Relaxed structures: B2CTe

The amount of As in B2CTe was varied, by putting it in place of one Te atom in cells of 28 and 16 atoms. In each cell the atoms and the lattice relaxed.

As substituting for Te in B2CTe (R3m), 14.3% As, relaxed in rev-vdW-DF2 (Quantum ESPRESSO):
{"group": "R3", "cell": {"a": 8.09, "c": 18.405}, "sites": [["As", "3a", 0, 0, 0.0572], ["B", "3a", 0, 0, 0.2326], ["B", "3a", 0, 0, 0.6622], ["B", "9b", 0.0474, 0.2381, 0.8998], ["B", "9b", 0.0522, 0.2389, 0.3272], ["B", "9b", 0.142, 0.7133, 0.2339], ["B", "9b", 0.1539, 0.7108, 0.6599], ["C", "3a", 0, 0, 0.5765], ["C", "9b", 0.048, 0.2377, 0.2417], ["C", "9b", 0.1418, 0.7144, 0.5743], ["Te", "9b", 0.0527, 0.2436, 0.7351], ["Te", "9b", 0.1421, 0.7176, 0.0687]]}

As substituting for Te in B2CTe (R3m), 25% As, relaxed in rev-vdW-DF2 (Quantum ESPRESSO) (doubtful):
{"group": "R3m", "cell": {"a": 6.085, "c": 18.281}, "sites": [["As", "3a", 0, 0, 0.9869], ["B", "3a", 0, 0, 0.1603], ["B", "3a", 0, 0, 0.5886], ["B", "9b", 0.0171, 0.5086, 0.5902], ["B", "9b", 0.1677, 0.3354, 0.4951], ["C", "3a", 0, 0, 0.5032], ["C", "9b", 0.1679, 0.3357, 0.8369], ["Te", "9b", 0.0002, 0.5001, 0.9981]]}
